Relaxed structures: Ni4SiGe3

Biaxial strain was applied to Ni4SiGe3 in the (010) plane. Positive strain is tensile. Indices refer to the conventional cell of the ordered crystal (Pm). The atoms and the rest of the lattice relaxed, so that the only stress is the imposed one.

Ni4SiGe3 (Pm), +0.8% biaxial strain in the (010) plane, relaxed in PBE (VASP):
{"group": "Pm", "cell": {"a": 5.397, "b": 3.41, "c": 5.847, "beta": 90.0}, "sites": [["Ge", "1a", 0.6917, 0, 0.0866], ["Ge", "1b", 0.3127, 0.5, 0.9145], ["Ge", "1b", 0.8123, 0.5, 0.5807], ["Ni", "1a", 0.0084, 0, 0.805], ["Ni", "1a", 0.4998, 0, 0.6826], ["Ni", "1b", 0.0035, 0.5, 0.1983], ["Ni", "1b", 0.4831, 0.5, 0.3145], ["Si", "1a", 0.1884, 0, 0.4177]]}

Ni4SiGe3 (Pm), +1.6% biaxial strain in the (010) plane, relaxed in PBE (VASP):
{"group": "Pm", "cell": {"a": 5.44, "b": 3.367, "c": 5.893, "beta": 90.0}, "sites": [["Ge", "1a", 0.6923, 0, 0.0842], ["Ge", "1b", 0.3124, 0.5, 0.917], ["Ge", "1b", 0.8117, 0.5, 0.5779], ["Ni", "1a", 0.0079, 0, 0.8047], ["Ni", "1a", 0.499, 0, 0.6827], ["Ni", "1b", 0.0048, 0.5, 0.1986], ["Ni", "1b", 0.4832, 0.5, 0.3145], ["Si", "1a", 0.1887, 0, 0.4204]]}

Ni4SiGe3 (Pm), +2.4% biaxial strain in the (010) plane, relaxed in PBE (VASP):
{"group": "Pm", "cell": {"a": 5.483, "b": 3.314, "c": 5.939, "beta": 90.0}, "sites": [["Ge", "1a", 0.6931, 0, 0.0815], ["Ge", "1b", 0.3125, 0.5, 0.9199], ["Ge", "1b", 0.811, 0.5, 0.575], ["Ni", "1a", 0.0076, 0, 0.8046], ["Ni", "1a", 0.498, 0, 0.6826], ["Ni", "1b", 0.0062, 0.5, 0.1987], ["Ni", "1b", 0.4829, 0.5, 0.3146], ["Si", "1a", 0.1888, 0, 0.4232]]}

Ni4SiGe3 (Pm), +2.4% biaxial strain in the (010) plane, other dimensions held, relaxed in PBE (VASP):
{"group": "Pm", "cell": {"a": 5.483, "b": 3.443, "c": 5.939, "beta": 90.0}, "sites": [["Ge", "1a", 0.6942, 0, 0.0859], ["Ge", "1b", 0.3103, 0.5, 0.9151], ["Ge", "1b", 0.8097, 0.5, 0.5798], ["Ni", "1a", 0.0069, 0, 0.8024], ["Ni", "1a", 0.4973, 0, 0.6839], ["Ni", "1b", 0.0064, 0.5, 0.2012], ["Ni", "1b", 0.4842, 0.5, 0.3132], ["Si", "1a", 0.191, 0, 0.4184]]}
